Crystal record: VMnAu6 (Pmm2)

This crystal was modelled from VMnNi6 (Pmm2; itself made from MoNi3 by substitution) by replacing Ni by Au.

How was it computed?
VASP relaxed the cell in PBEsol, with PBE PAW potentials (V_sv, Mn_pv, Au), a 500 eV cutoff, Gaussian smearing of 0.1 eV. A copy was also relaxed with the machine-learned potential SevenNet-0.

Computing times, on virtual CPUs of a shared server
Method | k-points | One run
PBEsol (VASP) | 9×7×9 | 3.2 min on 16 CPUs
SevenNet-0 | n/a | under 1 s on 1 CPU
One run is the wall time to compute the 8-atom cell from scratch, at fixed geometry with those k-points, plus any analysis of its bands, orbitals and charges, which differs between methods.

The density of states is a broadened average over interpolated bands, and can be 20% or more from the value at the Fermi level itself. The formation energy's elemental references include antiferromagnetic fcc Mn. Bulk VMnAu6 was computed with parallel spins. At its relaxed geometry under PBEsol, one antiparallel start ends about 35 meV per magnetic atom higher, and no other order was tried.

Where are the atoms?
The crystal is orthorhombic (Pmm2). Its primitive cell in extended XYZ format, in Å:
8
Lattice="0 4.7069 0 5.6447 0 0 0 0 -4.8893" pbc="T T T"
V 2.822 2.353 -3.225
Mn 0 0 -1.656
Au 4.224 2.353 -0.799
Au 4.227 0 -4.084
Au 0 2.353 -3.203
Au 2.822 0 -1.707
Au 1.418 0 -4.084
Au 1.421 2.353 -0.799

What is known of its stability?
At 0 K, SevenNet-0 finds no imaginary vibration in a supercell of 64 atoms.

What does the calculation predict?
Property | PBEsol | SevenNet-0
Formation energy (eV/atom) | −0.024 | −0.047
Spin moment per atom (μB) | 0.78 | n/a
Volume per atom (Å³) | 16.24 | 17.17
Bulk modulus (GPa) | n/a | 127
Density of states at E_F (states/eV per atom) | 0.67 | n/a

It has no band gap in PBEsol.